Orthorhombic Hf6ZrSnO16 from first principles

Hf6ZrSnO16 was modelled from Hf3ZrO8 (I-42m; itself made from HfO2 by substitution) by replacing 50% of the Zr by Sn in an ordered pattern.

Method
We optimised the atoms and lattice with plane-wave r2SCAN in VASP, keeping the symmetry. We then ran the hybrid HSE06 (VASP) on the result. For comparison we relaxed it with PBEsol (VASP).

Computing times, on virtual CPUs of a shared Intel Xeon server
Method | k-points | One run
r2SCAN (VASP) | 4×4×3 | not given
r2SCAN (GPAW) | 4×4×3 | 26 min on 8 CPUs
PBEsol (VASP) | 4×4×3 | not given
LAK (VASP) | 4×4×3 | not given
HSE06 (VASP) | 2×2×2 | not given
One run is the wall time to compute the 24-atom cell from scratch, at fixed geometry with those k-points, plus any analysis of its bands, orbitals and charges, which differs between methods.

Structure
data_Hf6ZrSnO16
_symmetry_space_group_name_H-M 'Amm2'
_symmetry_Int_Tables_number 38
_cell_length_a 7.079
_cell_length_b 7.208
_cell_length_c 10.431
_cell_angle_alpha 90
_cell_angle_beta 90
_cell_angle_gamma 90
loop_
_atom_site_label
_atom_site_fract_x
_atom_site_fract_y
_atom_site_fract_z
O1 0.2615 0 0.5984
O2 0.2337 0 0.0969
O3 0 0.2793 0.1601
O4 0.5 0.2256 0.1512
O5 0 0.2468 0.4063
O6 0.5 0.2525 0.3997
O7 0.2466 0 0.3457
O8 0.2546 0 0.8466
Sn1 0 0 0.9862
Zr1 0.5 0 0.4912
Hf1 0.2508 0.249 0.2502
Hf2 0 0 0.5095
Hf3 0.5 0 0.0023

Properties
Property | r2SCAN | HSE06 | PBEsol
Band gap (eV) | 4.65 | 5.70 | 3.92
Formation energy (eV/atom) | −3.598 | n/a | −3.379
Volume per atom (Å³) | 11.09 | n/a | 10.94
Harmonic-mean electron mass (m_e) | 1.088 | n/a | 1.028

In r2SCAN the gap is indirect; the valence edge is mainly O p; the conduction edge is mainly Hf d, Sn s and O p.

Stability
At 0 K, the machine-learned potential MACE-MPA-0 finds it unstable against strain. Its r2SCAN energy of mixing from Hf3ZrO8 and Hf3SnO8 in the I-42m structure is +3 meV/atom.